Relaxed structures: HfZrN2O

Superlattices of HfZrN2O and HfGeN2O were built with (001) interfaces. Each has n planes of Zr and then n of Ge, and n was varied. Each stands free: its atoms and lattice relaxed, so the two kinds of layer share one in-plane lattice. The two pure crystals are given unstrained, in the same structure.

Hf2ZrGeN4O2 (P4mm), 1 + 1 superlattice, unstable to distortion according to a learned potential, relaxed in HSE06 (VASP):
{"group": "P4mm", "cell": {"a": 3.893, "c": 10.697}, "sites": [["Ge", "1b", 0.5, 0.5, 0.1441], ["Hf", "1a", 0, 0, 0.0083], ["Hf", "1b", 0.5, 0.5, 0.4865], ["N", "2c", 0, 0.5, 0.0853], ["N", "2c", 0, 0.5, 0.5631], ["O", "1a", 0, 0, 0.8269], ["O", "1b", 0.5, 0.5, 0.3064], ["Zr", "1a", 0, 0, 0.6431]]}

Hf2ZrGeN4O2 (P4mm), 1 + 1 superlattice, unstable to distortion according to a learned potential, relaxed in PBEsol (Quantum ESPRESSO):
{"group": "P4mm", "cell": {"a": 3.896, "c": 10.725}, "sites": [["Ge", "1b", 0.5, 0.5, 0.1442], ["Hf", "1a", 0, 0, 0.0072], ["Hf", "1b", 0.5, 0.5, 0.4875], ["N", "2c", 0, 0.5, 0.0848], ["N", "2c", 0, 0.5, 0.5638], ["O", "1a", 0, 0, 0.826], ["O", "1b", 0.5, 0.5, 0.3074], ["Zr", "1a", 0, 0, 0.6428]]}

Hf2ZrGeN4O2 (P4mm), 1 + 1 superlattice, unstable to distortion according to a learned potential, relaxed in r2SCAN (VASP):
{"group": "P4mm", "cell": {"a": 3.903, "c": 10.716}, "sites": [["Ge", "1b", 0.5, 0.5, 0.1438], ["Hf", "1a", 0, 0, 0.0085], ["Hf", "1b", 0.5, 0.5, 0.4866], ["N", "2c", 0, 0.5, 0.0852], ["N", "2c", 0, 0.5, 0.5629], ["O", "1a", 0, 0, 0.8274], ["O", "1b", 0.5, 0.5, 0.3067], ["Zr", "1a", 0, 0, 0.6431]]}

Hf2ZrGeN4O2 (P4mm), 2 + 2 superlattice, relaxed in HSE06 (VASP):
{"group": "P4mm", "cell": {"a": 3.892, "c": 21.394}, "sites": [["Ge", "1a", 0, 0, 0.3167], ["Ge", "1b", 0.5, 0.5, 0.0774], ["Hf", "1a", 0, 0, 0.0095], ["Hf", "1a", 0, 0, 0.4879], ["Hf", "1b", 0.5, 0.5, 0.2486], ["Hf", "1b", 0.5, 0.5, 0.7488], ["N", "2c", 0, 0.5, 0.048], ["N", "2c", 0, 0.5, 0.2873], ["N", "2c", 0, 0.5, 0.5262], ["N", "2c", 0, 0.5, 0.7869], ["O", "1a", 0, 0, 0.3978], ["O", "1a", 0, 0, 0.9188], ["O", "1b", 0.5, 0.5, 0.1585], ["O", "1b", 0.5, 0.5, 0.6581], ["Zr", "1a", 0, 0, 0.8269], ["Zr", "1b", 0.5, 0.5, 0.5662]]}

Hf2ZrGeN4O2 (P4mm), 2 + 2 superlattice, relaxed in PBEsol (Quantum ESPRESSO):
{"group": "P4mm", "cell": {"a": 3.896, "c": 21.45}, "sites": [["Ge", "1a", 0, 0, 0.3173], ["Ge", "1b", 0.5, 0.5, 0.0768], ["Hf", "1a", 0, 0, 0.0085], ["Hf", "1a", 0, 0, 0.4889], ["Hf", "1b", 0.5, 0.5, 0.2485], ["Hf", "1b", 0.5, 0.5, 0.7488], ["N", "2c", 0, 0.5, 0.0472], ["N", "2c", 0, 0.5, 0.2876], ["N", "2c", 0, 0.5, 0.5271], ["N", "2c", 0, 0.5, 0.7867], ["O", "1a", 0, 0, 0.3989], ["O", "1a", 0, 0, 0.9178], ["O", "1b", 0.5, 0.5, 0.1585], ["O", "1b", 0.5, 0.5, 0.6582], ["Zr", "1a", 0, 0, 0.8263], ["Zr", "1b", 0.5, 0.5, 0.5666]]}

Hf2ZrGeN4O2 (P4mm), 2 + 2 superlattice, relaxed in r2SCAN (VASP):
{"group": "P4mm", "cell": {"a": 3.903, "c": 21.433}, "sites": [["Ge", "1a", 0, 0, 0.3165], ["Ge", "1b", 0.5, 0.5, 0.0773], ["Hf", "1a", 0, 0, 0.0097], ["Hf", "1a", 0, 0, 0.4879], ["Hf", "1b", 0.5, 0.5, 0.2487], ["Hf", "1b", 0.5, 0.5, 0.7488], ["N", "2c", 0, 0.5, 0.048], ["N", "2c", 0, 0.5, 0.2872], ["N", "2c", 0, 0.5, 0.526], ["N", "2c", 0, 0.5, 0.7868], ["O", "1a", 0, 0, 0.3979], ["O", "1a", 0, 0, 0.9191], ["O", "1b", 0.5, 0.5, 0.1587], ["O", "1b", 0.5, 0.5, 0.6583], ["Zr", "1a", 0, 0, 0.827], ["Zr", "1b", 0.5, 0.5, 0.5661]]}
